Relaxed structures: LiGaVS4

Biaxial strain was applied to LiGaVS4 in the (100) plane. Positive strain is tensile. Indices refer to the conventional cell of the ordered crystal (Imma). The atoms and the rest of the lattice relaxed, so that the only stress is the imposed one.

LiGaVS4 (Imma), +1% biaxial strain in the (100) plane, spin-polarized, relaxed in PBEsol (GPAW):
{"group": "Imma", "cell": {"a": 6.639, "b": 7.27, "c": 10.517}, "sites": [["Ga", "4a", 0, 0, 0], ["Li", "4e", 0, 0.25, 0.6297], ["S", "8h", 0, 0.0178, 0.2411], ["S", "8i", 0.2439, 0.25, 0.0248], ["V", "4c", 0.25, 0.25, 0.25]]}

LiGaVS4 (Imma), +2% biaxial strain in the (100) plane, spin-polarized, relaxed in PBEsol (GPAW):
{"group": "Imma", "cell": {"a": 6.556, "b": 7.342, "c": 10.621}, "sites": [["Ga", "4a", 0, 0, 0], ["Li", "4e", 0, 0.25, 0.6316], ["S", "8h", 0, 0.0176, 0.2397], ["S", "8i", 0.2455, 0.25, 0.0264], ["V", "4c", 0.25, 0.25, 0.25]]}

LiGaVS4 (Imma), +3% biaxial strain in the (100) plane, spin-polarized, relaxed in PBEsol (GPAW):
{"group": "C2/c", "cell": {"a": 9.849, "b": 10.726, "c": 6.485, "beta": 131.17}, "sites": [["Ga", "4c", 0.25, 0.25, 0], ["Li", "4e", 0, 0.117, 0.25], ["S", "8f", 0, 0.278, 0.9968], ["S", "8f", 0.2321, 0.4886, 0.9821], ["V", "4b", 0, 0.5, 0]]}

LiGaVS4 (Imma), +3% biaxial strain in the (100) plane, other dimensions held, spin-polarized, relaxed in PBEsol (GPAW):
{"group": "Imma", "cell": {"a": 6.714, "b": 7.414, "c": 10.726}, "sites": [["Ga", "4b", 0, 0, 0.5], ["Li", "4e", 0, 0.25, 0.8713], ["S", "8h", 0, 0.0216, 0.2598], ["S", "8i", 0.2409, 0.25, 0.4731], ["V", "4c", 0.25, 0.25, 0.25]]}
